Computed properties of Co2NiSiO4 (Fmm2)

The starting structure is a calculated one from the Alexandria database (agm004872087).

How was it computed?
We optimised the atoms and lattice with plane-wave r2SCAN in VASP, keeping the symmetry. We then ran the hybrid HSE06 (VASP) on the result.

Computing times, on virtual CPUs of a shared Intel Xeon server
Method | k-points | One run
r2SCAN (VASP) | 10×10×10 | not given
r2SCAN (GPAW) | 10×10×10 | 18 min on 8 CPUs
HSE06 (VASP) | 8×8×8 | not given
One run is the wall time to compute the 8-atom cell from scratch, at fixed geometry with those k-points, plus any analysis of its bands, orbitals and charges, which differs between methods. HSE06 (VASP) takes its exact exchange from every second k-point along each axis.

A machine-learned potential finds that this structure, once disturbed, distorts and gains at least 15 meV per atom. Bulk Co2NiSiO4 was computed with parallel spins. At its relaxed geometry under PBEsol, one antiparallel start ends within 15 meV per magnetic atom, so the true order is left open.

Where are the atoms?
The crystal is orthorhombic (Fmm2). Its primitive cell in fractional coordinates:
a, b, c = 5.495, 5.463, 4.386 Å; α, β, γ = 66.8°, 66.01°, 47.19°
O 0.6434 0.2347 0.7653
O 0.2347 0.6434 0.3566
O 0.8731 0.4306 0.1269
O 0.4306 0.8731 0.5694
Si 0.5513 0.5513 0.4487
Co 0.2997 0.2997 0.2003
Co 0.7997 0.7997 0.7003
Ni 0.982 0.982 0.018

What does the calculation predict?
Property | Method and value
Band gap (eV) | r2SCAN gives 0.20, HSE06 gives 0.39
Formation energy (eV/atom) | r2SCAN gives −1.538
Spin moment per atom (μB) | r2SCAN gives 0.75, HSE06 gives 0.75
Volume per atom (Å³) | r2SCAN gives 10.86

The r2SCAN gap is so narrow that the bands may be crossed or inverted. The machine-learned potential MACE-MPA-0 disagrees on the volume per atom, giving 11.64 Å³. PBEsol+DMFT in the program w2dynamics has no result, as it moved more charge than its fixed density allows.

What is known of its stability?
At 0 K, the machine-learned potential MACE-MPA-0 finds it unstable, with imaginary vibration in a supercell of 64 atoms (down to 74i cm⁻¹).